Relaxed structures: Mo5Ir4Ni

Films of Mo5Ir4Ni were cut with (110) or (101) faces. Each has the bulk's composition, and bare surfaces. Indices refer to the conventional cell of the ordered crystal (P4/mmm). On the tetragonal axes of the simpler crystal in which Ni and Ir aren't told apart, (110) is of the type {110} and (101) is of the type {501}. The in-plane lattice was held at the bulk's, and all atoms relaxed.

Mo5Ir4Ni (P4/mmm), relaxed in PBEsol:
{"group": "P4/mmm", "cell": {"a": 2.722, "c": 19.171}, "sites": [["Ir", "2h", 0.5, 0.5, 0.1018], ["Ir", "2h", 0.5, 0.5, 0.3049], ["Mo", "1a", 0, 0, 0], ["Mo", "2g", 0, 0, 0.2031], ["Mo", "2g", 0, 0, 0.4062], ["Ni", "1d", 0.5, 0.5, 0.5]]}

The (110) surface of Mo5Ir4Ni (P4/mmm), 7.7 Å film, relaxed in r2SCAN:
40
Lattice="19.237 0 0 0 3.8712 0 0 0 18.7752" pbc="T T F"
Ir 1.943 0 6.556
Ir 5.854 0 6.576
Ir 13.383 0 6.576
Ir 17.294 0 6.556
Mo 0 1.936 6.561
Mo 3.881 1.936 6.55
Mo 7.775 1.936 6.643
Mo 11.462 1.936 6.643
Mo 15.357 1.936 6.55
Ni 9.619 0 6.766
Mo 0 0 8.325
Mo 3.886 0 8.319
Mo 15.351 0 8.319
Mo 7.782 0 8.369
Mo 11.455 0 8.369
Ir 1.947 1.936 8.411
Ir 5.816 1.936 8.407
Ir 13.421 1.936 8.407
Ir 17.29 1.936 8.411
Ni 9.619 1.936 8.487
Ni 9.619 0 10.288
Ir 1.947 0 10.365
Ir 5.816 0 10.368
Ir 13.421 0 10.368
Ir 17.29 0 10.365
Mo 7.782 1.936 10.406
Mo 11.455 1.936 10.406
Mo 0 1.936 10.45
Mo 3.886 1.936 10.456
Mo 15.351 1.936 10.456
Ni 9.619 1.936 12.009
Mo 7.775 0 12.132
Mo 11.462 0 12.132
Mo 0 0 12.214
Mo 3.881 0 12.225
Mo 15.357 0 12.225
Ir 1.943 1.936 12.219
Ir 5.854 1.936 12.199
Ir 13.383 1.936 12.199
Ir 17.294 1.936 12.219

The (110) surface of Mo5Ir4Ni (P4/mmm), 7.7 Å film, relaxed in PBEsol:
40
Lattice="19.1706 0 0 0 3.8501 0 0 0 18.7752" pbc="T T F"
Ir 1.937 0 6.571
Ir 5.833 0 6.592
Ir 13.338 0 6.592
Ir 17.234 0 6.571
Mo 0 1.925 6.572
Mo 3.869 1.925 6.562
Mo 7.748 1.925 6.649
Mo 11.422 1.925 6.649
Mo 15.301 1.925 6.562
Ni 9.585 0 6.768
Mo 0 0 8.339
Mo 3.873 0 8.334
Mo 15.298 0 8.334
Mo 7.759 0 8.378
Mo 11.412 0 8.378
Ir 1.941 1.925 8.415
Ir 5.798 1.925 8.412
Ir 13.373 1.925 8.412
Ir 17.23 1.925 8.415
Ni 9.585 1.925 8.483
Ni 9.585 0 10.292
Ir 1.941 0 10.36
Ir 5.798 0 10.363
Ir 13.373 0 10.363
Ir 17.23 0 10.36
Mo 0 1.925 10.436
Mo 3.873 1.925 10.441
Mo 7.759 1.925 10.398
Mo 11.412 1.925 10.398
Mo 15.298 1.925 10.441
Ni 9.585 1.925 12.007
Mo 7.748 0 12.126
Mo 11.422 0 12.126
Mo 0 0 12.204
Mo 3.869 0 12.213
Mo 15.301 0 12.213
Ir 1.937 1.925 12.205
Ir 5.833 1.925 12.183
Ir 13.338 1.925 12.183
Ir 17.234 1.925 12.205

The (101) surface of Mo5Ir4Ni (P4/mmm), 10.8 Å film, relaxed in r2SCAN:
40
Lattice="19.4308 0 0 0 2.7373 0 0 0 23.2758" pbc="T T F"
Ir 1.752 1.369 6.64
Mo 11.177 0 6.719
Mo 15.145 0 7.157
Ir 5.588 1.369 7.192
Mo 19.136 0 7.679
Ni 9.278 1.369 7.758
Ir 13.044 1.369 8.001
Mo 3.493 0 8.116
Ir 16.959 1.369 8.514
Mo 7.295 0 8.717
Mo 10.894 0 9.178
Ir 1.337 1.369 9.246
Mo 14.823 0 9.651
Ir 5.206 1.369 9.797
Mo 18.634 0 10.24
Ni 8.945 1.369 10.379
Mo 3.111 0 10.816
Ir 12.692 1.369 10.8
Mo 6.963 0 11.343
Ir 16.536 1.369 11.343
Mo 10.547 0 11.933
Ir 0.975 1.369 11.933
Mo 14.399 0 12.459
Ir 4.818 1.369 12.476
Ni 8.565 1.369 12.897
Mo 18.307 0 13.035
Ir 12.304 1.369 13.479
Mo 2.687 0 13.624
Ir 16.173 1.369 14.03
Mo 6.617 0 14.098
Mo 10.215 0 14.558
Ir 0.552 1.369 14.761
Mo 14.018 0 15.16
Ir 4.466 1.369 15.275
Ni 8.232 1.369 15.518
Mo 17.805 0 15.597
Mo 2.366 0 16.119
Ir 11.922 1.369 16.084
Mo 6.333 0 16.557
Ir 15.758 1.369 16.636

The (101) surface of Mo5Ir4Ni (P4/mmm), 10.8 Å film, relaxed in PBEsol:
40
Lattice="19.363 0 0 0 2.7224 0 0 0 23.2758" pbc="T T F"
Mo 11.151 0 6.746
Ir 1.736 1.361 6.661
Mo 15.091 0 7.177
Ir 5.567 1.361 7.21
Mo 19.056 0 7.689
Ni 9.259 1.361 7.773
Ir 13.005 1.361 8.035
Mo 3.478 0 8.123
Ir 16.891 1.361 8.541
Mo 7.272 0 8.725
Mo 10.858 0 9.202
Ir 1.33 1.361 9.249
Mo 14.769 0 9.677
Ir 5.187 1.361 9.799
Mo 18.565 0 10.253
Ni 8.913 1.361 10.38
Mo 3.096 0 10.822
Ir 12.649 1.361 10.814
Mo 6.941 0 11.347
Ir 16.479 1.361 11.355
Mo 10.508 0 11.929
Ir 0.97 1.361 11.921
Mo 14.353 0 12.454
Ir 4.8 1.361 12.462
Ni 8.536 1.361 12.896
Mo 18.247 0 13.023
Ir 12.262 1.361 13.477
Mo 2.68 0 13.599
Ir 16.119 1.361 14.027
Mo 6.591 0 14.074
Mo 10.177 0 14.55
Ir 0.558 1.361 14.734
Mo 13.971 0 15.152
Ir 4.444 1.361 15.24
Ni 8.19 1.361 15.502
Mo 17.756 0 15.587
Mo 2.358 0 16.098
Ir 11.882 1.361 16.066
Mo 6.298 0 16.53
Ir 15.713 1.361 16.615
